Crystal record: Pb2Cd2Sn4TeS7 (Cm)

Pb2Cd2Sn4TeS7 was modelled from PbCdSn2Se4 (P2/m) by rearranging the Cd and Sn atoms into a pattern of space group Imma, then replacing Se by Te, then replacing 87.5% of the Te by S in an ordered pattern.

Method
We optimised the atoms and lattice with plane-wave PBEsol in VASP, keeping the symmetry. For comparison we relaxed it with the machine-learned potential PET-OMat-S.

Computing times, on virtual CPUs of a shared Intel Xeon server
Method | k-points | One run
PBEsol (VASP) | 4×4×4 | 4 min on 4 CPUs
r2SCAN (VASP) | 4×4×4 | 3.7 min on 8 CPUs
HSE06 (VASP) | 4×4×4 | 31 min on 16 CPUs
PET-OMat-S | n/a | under 1 s on 1 CPU
One run is the wall time to compute the 16-atom cell from scratch, at fixed geometry with those k-points, plus any analysis of its bands, orbitals and charges, which differs between methods. HSE06 (VASP) takes its exact exchange from every second k-point along each axis.

The formation energy's elemental references include the S8 molecule.

Structure
The crystal is monoclinic (Cm). Its primitive cell in POSCAR format:
Pb2Cd2Sn4TeS7
1.0
-7.2367 4.0576 0.0921
-7.2335 -4.0525 0.0899
4.6608 0 6.6712
S Te Cd Sn Pb
7 1 2 4 2
Direct
0.2807 0.2345 0.7464
0.7317 0.7648 0.7371
0.2533 0.2541 0.2426
0.2516 0.7571 0.2522
0.7696 0.2701 0.2618
0.2516 0.7571 0.7342
0.7696 0.2701 0.7557
0.7304 0.7971 0.2526
0.472 0.9738 0.4834
0.472 0.9738 0.9401
0.0065 0.4797 0.4784
0.0065 0.4797 0.9856
0.0155 0.0116 0.5024
0.4997 0.4943 0.4858
0.9901 0.989 0.9784
0.4995 0.4932 0.9852

Stability
At 0 K, PET-OMat-S finds no imaginary vibration at the zone centre. Its PBEsol energy of mixing from PbCdSn2Te4 and PbCdSn2S4 in the Imma structure is +10 meV/atom.

Properties
Property | PBEsol | PET-OMat-S
Formation energy (eV/atom) | −0.441 | −0.437
Volume per atom (Å³) | 24.68 | 26.99
Bulk modulus (GPa) | n/a | 25

It has no band gap in PBEsol. It has none in HSE06 either.